Computed properties of ScTiPt2 (P4/mmm)

ScTiPt2 was derived from ScTiNi2 (P4/mmm) by replacing Ni by Pt.

Method
r2SCAN: meta-GGA DFT (our DFT code), gave the structure
PBEsol: plane-wave DFT (our DFT code), relaxed for itself

Computing times, on virtual CPUs of a shared AMD EPYC server
Method | k-points | One run
r2SCAN (our DFT code) | 12×12×6 | 30 s on 1 CPU
PBEsol (our DFT code) | 12×12×6 | 21 s on 1 CPU
v2-sregTM (VASP) | 12×12×6 | not given
r2SCAN+rVV10 (our DFT code) | 12×12×6 | 19 s on 1 CPU
HSE06 (our DFT code) | 10×10×5 | 29 s on 4 CPUs
One run is the wall time to compute the 4-atom cell from scratch, at fixed geometry with those k-points, plus any analysis of its bands, orbitals and charges, which differs between methods.

A machine-learned potential finds that this structure, once disturbed, distorts and gains at least 13 meV per atom. The plasma energy is the unscreened one, from the bands' slopes on the Fermi surface, which was sampled on a fine grid of its own, and not on the k-mesh. It is not the plasmon's energy, which is shifted by transitions between bands. Among metals that have been measured, Drude fits to optical data mostly come within 10% of such values for simple and noble metals. They are up to about 40% lower for transition metals and their compounds, and lower still for strongly correlated ones. The mean over directions is a root mean square, and can be far from the value in any one direction: here the values in the basal plane and along c differ by a factor of up to 2.5. Spin-orbit coupling can matter with Pt: in tests on metals with 5d elements, it lowered the plasma energy by 5% typically and 17% at most. The product ρλ of resistivity and mean free path follows from the Fermi surface alone, which was sampled on a fine grid of its own, and not on the k-mesh. It assumes one mean free path λ for all electrons, and gives neither ρ nor λ by itself. The smaller it is, the less resistivity a thin film's or wire's surfaces add. As a guide to real films it is rough: among metals that have been measured, fits to resistivity against thickness match it for some, and are larger for most, at times tenfold. The mean over directions is a harmonic one, and can be far from the value in any one direction: here the values in the basal plane and along c differ by a factor of up to 3.7. Spin-orbit coupling can matter with Pt: in tests on W and Pt, it raised ρλ by 10 to 25%.

Properties
Property | r2SCAN | PBEsol
Formation energy (eV/atom) | −1.082 | −0.993
Volume per atom (Å³) | 16.83 | 16.35
Drude plasma energy (mean over directions), in eV | 5.07 | 5.22
Resistivity times mean free path, ρλ (mean over directions), in 10⁻¹⁶ Ω m² | 9.87 | 8.19

It has no band gap in r2SCAN, and the states at the Fermi level are mainly Ti d and Sc d. It has none in HSE06 either.

Stability
At 0 K, PBEsol finds it unstable against strain.

Structure
data_ScTiPt2
_symmetry_space_group_name_H-M 'P4/mmm'
_symmetry_Int_Tables_number 123
_cell_length_a 3.104
_cell_length_b 3.104
_cell_length_c 6.987
_cell_angle_alpha 90
_cell_angle_beta 90
_cell_angle_gamma 90
loop_
_atom_site_label
_atom_site_fract_x
_atom_site_fract_y
_atom_site_fract_z
Sc1 0 0 0
Ti1 0 0 0.5
Pt1 0.5 0.5 0.281